Nb3Ta4Mo (P4/mmm)

Nb3Ta4Mo was derived from Nb3W4Mo (P4/mmm) by replacing W by Ta.

The geometry is from r2SCAN (our DFT code, 500 eV cutoff) under symmetry constraints. Values from PBEsol (our DFT code) follow a separate relaxation.

Computing times, on virtual CPUs of a shared AMD EPYC server
Method | k-points | One run
r2SCAN (our DFT code) | 13×13×3 | 66 s on 1 CPU
PBEsol (our DFT code) | 13×13×3 | 38 s on 1 CPU
MGGAC (VASP) | 13×13×3 | not given
r2SCAN+SOC (our DFT code) | 13×13×3 | 76 s on 2 CPUs
HSE06 (our DFT code) | 11×11×3 | 40 s on 8 CPUs
One run is the wall time to compute the 8-atom cell from scratch, at fixed geometry with those k-points, plus any analysis of its bands, orbitals and charges, which differs between methods.

The resistivity is only the part that phonons cause in a perfect, ordered crystal, by the Boltzmann equation with harmonic phonons and no thermal expansion. In tests, half of 74 compounds measured 1.1 to 2 times r2SCAN's value, or 1.2 to 2.1 times PBEsol's, in part from their defects. A quarter measured more, carbides often several times as much, and a few about a third less than was computed. Spin-orbit coupling is left out, and can matter with Ta: in tests with Ta, W, Re, Ir and Pt, leaving it out put the resistivity 4 to 36% low. The mean over directions is the inverse of the mean conductivity, and is near a polycrystal's value.

data_Nb3Ta4Mo
_symmetry_space_group_name_H-M 'P4/mmm'
_symmetry_Int_Tables_number 123
_cell_length_a 3.273
_cell_length_b 3.273
_cell_length_c 13.19
_cell_angle_alpha 90
_cell_angle_beta 90
_cell_angle_gamma 90
loop_
_atom_site_label
_atom_site_fract_x
_atom_site_fract_y
_atom_site_fract_z
Nb1 0 0 0
Nb2 0 0 0.2519
Mo1 0 0 0.5
Ta1 0.5 0.5 0.1269
Ta2 0.5 0.5 0.3814

At 0 K, r2SCAN finds no imaginary vibration in a supercell of 256 atoms.

Property | r2SCAN | PBEsol
Formation energy (eV/atom) | −0.041 | −0.045
Volume per atom (Å³) | 17.67 | 17.25
Resistivity from phonons at 300 K (mean over directions), in μΩ cm | 17.9 | 15.0
Bulk modulus (GPa) | n/a | 206

It has no band gap in r2SCAN, and the states at the Fermi level are mainly Ta d and Nb d. It has none in HSE06 either.